Tetragonal MgTa2Sn from first principles

This crystal was derived from MgZr2Sn (P4/mmm) by replacing Zr by Ta.

How was it computed?
We optimised the atoms and lattice with plane-wave r2SCAN in our DFT code, keeping the symmetry. For comparison we relaxed it with PBEsol (our DFT code).

Computing times, on virtual CPUs of a shared AMD EPYC server
Method | k-points | One run
r2SCAN (our DFT code) | 8×8×8 | 33 s on 1 CPU
PBEsol (our DFT code) | 8×8×8 | 21 s on 1 CPU
SCAN (GPAW) | 8×8×8 | not given
rMS-RPBEl (VASP) | 8×8×8 | not given
HSE06 (our DFT code) | 7×7×7 | 37 s on 2 CPUs
HSE12s (our DFT code) | 7×7×7 | 43 s on 2 CPUs
One run is the wall time to compute the 4-atom cell from scratch, at fixed geometry with those k-points, plus any analysis of its bands, orbitals and charges, which differs between methods.

The plasma energy is the unscreened one, from the bands' slopes on the Fermi surface, which was sampled on a fine grid of its own, and not on the k-mesh. It is not the plasmon's energy, which is shifted by transitions between bands. Among metals that have been measured, Drude fits to optical data mostly come within 10% of such values for simple and noble metals. They are up to about 40% lower for transition metals and their compounds, and lower still for strongly correlated ones. The mean over directions is a root mean square. Spin-orbit coupling can matter with Ta: in tests on metals with 5d elements, it lowered the plasma energy by 5% typically and 17% at most. The product ρλ of resistivity and mean free path follows from the Fermi surface alone, which was sampled on a fine grid of its own, and not on the k-mesh. It assumes one mean free path λ for all electrons, and gives neither ρ nor λ by itself. The smaller it is, the less resistivity a thin film's or wire's surfaces add. As a guide to real films it is rough: among metals that have been measured, fits to resistivity against thickness match it for some, and are larger for most, at times tenfold. The mean over directions is a harmonic one, and can be far from the value in any one direction: here the values in the basal plane and along c differ by a factor of up to 1.6. Spin-orbit coupling can matter with Ta: in tests on W and Pt, it raised ρλ by 10 to 25%.

What does the calculation predict?
Property | r2SCAN | PBEsol
Formation energy (eV/atom) | 0.109 | 0.096
Volume per atom (Å³) | 18.82 | 18.50
Drude plasma energy (mean over directions), in eV | 4.52 | 4.43
Resistivity times mean free path, ρλ (mean over directions), in 10⁻¹⁶ Ω m² | 17.0 | 17.4

It has no band gap in r2SCAN, and the states at the Fermi level are mainly Ta d. It has none in HSE06 or HSE12s either.

What is known of its stability?
At 0 K, PBEsol finds an imaginary vibration in a supercell of 108 atoms, which may only come from too few k-points, though optB86b-vdW in the program VASP finds no imaginary vibration at the zone centre. In r2SCAN it is unstable against its elements.

Where are the atoms?
The crystal is tetragonal (P4/mmm). Its primitive cell in POSCAR format:
MgTa2Sn
1.0
4.0741 0 0
0 4.0741 0
0 0 4.5367
Mg Ta Sn
1 2 1
Direct
0 0 0
0 0.5 0.5
0.5 0 0.5
0.5 0.5 0